Relaxed structures: GeSi9C2

One point defect at a time was put into GeSi9C2: C vacancy (site 1 of 2); Si vacancy (site 9 of 9). The perfect cell has 24 atoms. Its lattice was held, and the atoms relaxed.

GeSi9C2 (P1), relaxed in r2SCAN:
24
Lattice="0 -7.1789 0 2.1099 -3.5894 -5.9222 7.2655 -1.7947 5.8801" pbc="T T T"
Ge 3.086 -8.974 -4.424
Ge 3.086 -5.384 -4.424
Si 1.848 -7.179 -3.713
Si 1.848 -3.59 -3.713
Si 2.314 -7.179 -1.449
Si 2.314 -3.589 -1.449
Si 5.053 -8.974 -1.328
Si 5.053 -5.384 -1.328
C 4.139 -7.179 -0.825
Si 1.101 -5.384 -0.782
C 4.139 -3.589 -0.825
Si 1.101 -1.794 -0.782
Si 7.238 -8.974 -0.446
Si 7.238 -5.384 -0.446
Si 4.227 -7.179 1.128
Si 4.227 -3.589 1.128
C 7.312 -8.973 1.507
C 7.312 -5.384 1.507
Si 6.403 -7.179 2.01
Si 6.403 -3.589 2.01
Si 3.217 -5.384 2.216
Si 3.217 -1.795 2.216
Si 6.155 -7.179 4.394
Si 6.155 -3.589 4.394

GeSi9C2 (P1), relaxed in PBEsol:
24
Lattice="0 -7.14 0 2.1011 -3.57 -5.9065 7.2502 -1.785 5.8698" pbc="T T T"
Ge 3.104 -8.924 -4.406
Ge 3.104 -5.354 -4.406
Si 1.835 -7.139 -3.696
Si 1.835 -3.569 -3.696
Si 2.311 -7.141 -1.445
Si 2.311 -3.571 -1.445
Si 5.022 -8.925 -1.311
Si 5.022 -5.355 -1.311
C 4.126 -7.14 -0.834
Si 1.071 -5.356 -0.79
C 4.126 -3.57 -0.834
Si 1.071 -1.786 -0.79
Si 7.202 -8.925 -0.422
Si 7.202 -5.355 -0.422
Si 4.235 -7.14 1.108
Si 4.235 -3.57 1.108
C 7.295 -8.925 1.521
C 7.295 -5.355 1.521
Si 6.404 -7.14 1.998
Si 6.404 -3.57 1.998
Si 3.246 -5.355 2.226
Si 3.246 -1.785 2.226
Si 6.107 -7.14 4.374
Si 6.107 -3.57 4.374

A neutral C vacancy (site 1 of 2) in GeSi9C2 (P1), 24-atom cell, relaxed in r2SCAN:
23
Lattice="0 -7.1789 0 2.1099 -3.5894 -5.9222 7.2655 -1.7947 5.8801" pbc="T T T"
Ge 3.186 -9.014 -4.32
Si 1.973 -7.045 -3.701
Ge 2.429 -4.218 -3.717
Si 5.078 -5.466 -1.551
Si 2.427 -7.282 -1.408
Si 2.519 -3.688 -1.358
Si 5.211 -9.022 -1.346
C 4.274 -7.217 -0.874
Si 7.328 -5.47 -0.836
C 4.345 -3.681 -0.788
Si 1.231 -5.476 -0.699
Si 7.377 -9.018 -0.426
Si 1.419 -1.895 -0.387
Si 4.235 -7.271 1.081
Si 4.332 -3.561 1.166
Si 7.455 -5.482 1.439
C 7.428 -9.008 1.539
Si 2.832 -1.81 1.826
Si 6.366 -7.45 2.044
Si 3.365 -5.408 2.206
Si 6.53 -3.443 2.151
Si 6.31 -7.206 4.371
Si 6.487 -3.68 4.527

A neutral C vacancy (site 1 of 2) in GeSi9C2 (P1), 24-atom cell, relaxed in PBEsol:
23
Lattice="0 -7.14 0 2.1011 -3.57 -5.9065 7.2502 -1.785 5.8698" pbc="T T T"
Ge 3.166 -8.953 -4.272
Si 1.977 -6.952 -3.692
Ge 2.455 -4.288 -3.735
Si 5.047 -5.443 -1.543
Si 2.409 -7.268 -1.397
Si 2.507 -3.661 -1.365
Si 5.182 -8.974 -1.325
C 4.255 -7.186 -0.874
Si 7.302 -5.443 -0.856
C 4.331 -3.661 -0.796
Si 1.219 -5.456 -0.689
Si 7.345 -8.959 -0.402
Si 1.384 -1.898 -0.333
Si 4.219 -7.239 1.074
Si 4.335 -3.533 1.15
Si 7.471 -5.436 1.417
C 7.422 -8.938 1.549
Si 2.815 -1.81 1.844
Si 6.356 -7.391 2.032
Si 6.533 -3.41 2.136
Si 3.376 -5.375 2.213
Si 6.289 -7.145 4.357
Si 6.476 -3.672 4.502

A neutral Si vacancy (site 9 of 9) in GeSi9C2 (P1), 24-atom cell, relaxed in r2SCAN (doubtful: the result may have an error that comes from the set-up or the analysis):
23
Lattice="0 -7.1789 0 2.1099 -3.5894 -5.9222 7.2655 -1.7947 5.8801" pbc="T T T"
Ge 3.045 -5.376 -4.555
Ge 3.044 -8.973 -4.529
Si 1.813 -7.174 -3.745
Si 1.721 -3.574 -3.591
Si 2.29 -7.191 -1.455
Si 5.021 -9.016 -1.293
Si 5.031 -5.324 -1.297
Si 1.205 -5.111 -0.961
Si 1.311 -2.197 -1.02
C 4.11 -7.174 -0.803
C 4.434 -3.59 -0.636
Si 7.231 -8.953 -0.459
Si 7.297 -5.387 -0.447
Si 4.172 -7.174 1.135
Si 4.184 -3.584 1.217
C 7.259 -8.97 1.501
C 7.24 -5.364 1.5
Si 6.34 -7.176 2.02
Si 6.367 -3.575 2.085
Si 3.133 -5.401 2.245
Si 3.128 -1.767 2.24
Si 6.197 -7.152 4.409
Si 6.293 -3.605 4.466

A neutral Si vacancy (site 9 of 9) in GeSi9C2 (P1), 24-atom cell, relaxed in PBEsol (doubtful: the result may have an error that comes from the set-up or the analysis):
23
Lattice="0 -7.14 0 2.1011 -3.57 -5.9065 7.2502 -1.785 5.8698" pbc="T T T"
Ge 3.029 -8.953 -4.562
Ge 3.006 -5.295 -4.627
Si 1.789 -7.127 -3.755
Si 1.68 -3.529 -3.496
Si 2.285 -7.173 -1.442
Si 4.993 -8.947 -1.276
Si 5.01 -5.295 -1.281
Si 1.452 -2.382 -1.152
Si 1.237 -5.029 -1.013
C 4.1 -7.123 -0.809
C 4.38 -3.553 -0.636
Si 7.206 -8.895 -0.432
Si 7.288 -5.373 -0.407
Si 4.167 -7.127 1.127
Si 4.153 -3.548 1.221
C 7.219 -8.918 1.526
C 7.203 -5.326 1.533
Si 6.322 -7.127 2.033
Si 6.342 -3.552 2.115
Si 3.087 -1.738 2.235
Si 3.112 -5.368 2.251
Si 6.182 -7.114 4.421
Si 6.363 -3.598 4.513
